Relaxed structures: YScTa2O8

In YScTa2O8, one O atom in 16 (next to 1 Ta) was replaced by N, F or P. All runs used one cell of 24 atoms, in which the atoms and the lattice relaxed.

YScTa2O8 (P2), relaxed in PBE (VASP):
{"group": "P2", "cell": {"a": 4.98, "b": 5.777, "c": 5.235, "beta": 92.79}, "sites": [["O", "2e", 0.2382, 0.121, 0.3409], ["O", "2e", 0.2404, 0.8901, 0.8623], ["O", "2e", 0.2737, 0.3966, 0.8022], ["O", "2e", 0.2987, 0.5974, 0.3036], ["Sc", "1a", 0, 0.1865, 0], ["Ta", "1c", 0.5, 0.6768, 0], ["Ta", "1d", 0.5, 0.3209, 0.5], ["Y", "1b", 0, 0.8056, 0.5]]}

N substituting for O (next to 1 Ta) in YScTa2O8 (P2), 1 in 16, spin-polarized, relaxed in PBE (VASP):
24
Lattice="-4.5746 -0.0541 -5.4129 5.3766 0.0208 -5.0641 4.9329 -5.7799 0.1525" pbc="T T T"
O 4.293 -3.539 -9.357
O 2.139 -2.363 -8.844
Ta 3.048 -3.96 -7.795
Y 0.618 -1.141 -7.813
O 4.295 -5.095 -6.899
O 3.988 -2.343 -6.745
O 1.802 -3.517 -6.28
O 6.789 -3.485 -6.05
O 1.647 -0.644 -5.883
Ta -2.076 -1.923 -5.319
Sc 0.382 -4.754 -5.244
Ta 2.867 -1.928 -5.166
Sc 5.354 -4.715 -5.085
O -0.853 -0.694 -4.553
N 4.148 -0.618 -4.425
O 3.889 -3.515 -4.129
O 1.715 -2.348 -3.604
O 1.437 -5.109 -3.403
O 6.411 -5.084 -3.259
Y 0.185 -1.108 -2.587
Ta 2.638 -3.923 -2.538
O 3.923 -5.039 -1.701
O 3.569 -2.294 -1.497
O 1.234 -0.641 -0.653

F substituting for O (next to 1 Ta) in YScTa2O8 (P2), 1 in 16, spin-polarized, relaxed in PBE (VASP):
24
Lattice="-4.5175 -0.0421 -5.4405 5.3971 -0.016 -5.1647 4.9429 -5.7503 0.1046" pbc="T T T"
O 4.409 -3.545 -9.526
O 2.256 -2.326 -9
Ta 3.214 -3.959 -8.009
Y 0.707 -1.182 -7.904
O 4.377 -5.136 -7.054
O -0.874 -2.358 -6.919
O 4.054 -2.405 -6.845
O 1.83 -3.47 -6.502
O 6.832 -3.491 -6.159
O -3.276 -0.626 -6.126
O 1.671 -0.703 -5.951
Sc 0.497 -4.656 -5.395
Ta -2.03 -1.872 -5.398
Ta 2.758 -2.145 -5.318
Sc 5.379 -4.724 -5.188
O -0.813 -0.656 -4.595
F 4.149 -0.684 -4.425
O 3.91 -3.5 -4.183
O 1.438 -5.055 -3.47
O 1.815 -2.239 -3.5
O 6.424 -5.041 -3.376
Ta 2.628 -3.878 -2.567
Y 0.183 -1.077 -2.616
O 3.899 -5.04 -1.697

P substituting for O (next to 1 Ta) in YScTa2O8 (P2), 1 in 16, spin-polarized, relaxed in PBE (VASP):
24
Lattice="-4.7517 -0.1403 -5.4117 5.5119 0.1598 -4.9993 4.9565 -5.6609 0.2026" pbc="T T T"
O 4.436 -3.242 -9.329
O 2.193 -2.306 -8.825
Ta 3.133 -4.021 -7.99
Y 0.65 -1.237 -7.676
O 4.274 -4.962 -6.757
O 4.027 -2.288 -6.701
O 1.735 -3.411 -6.376
O -3.444 -0.673 -6.076
O 6.909 -3.302 -5.929
O 1.561 -0.683 -5.806
Ta -2.14 -1.838 -5.287
Ta 2.78 -2.125 -5.21
Sc 0.536 -4.578 -5.113
Sc 5.392 -4.585 -5.005
O -0.94 -0.629 -4.481
P 3.873 -0.136 -4.273
O 3.86 -3.41 -4.057
O 1.562 -2.477 -3.636
O 1.445 -5.149 -3.275
O 6.297 -4.842 -3.151
Y 0.131 -1.107 -2.519
Ta 2.593 -3.89 -2.409
O 3.912 -4.936 -1.512
O 3.56 -2.17 -1.521
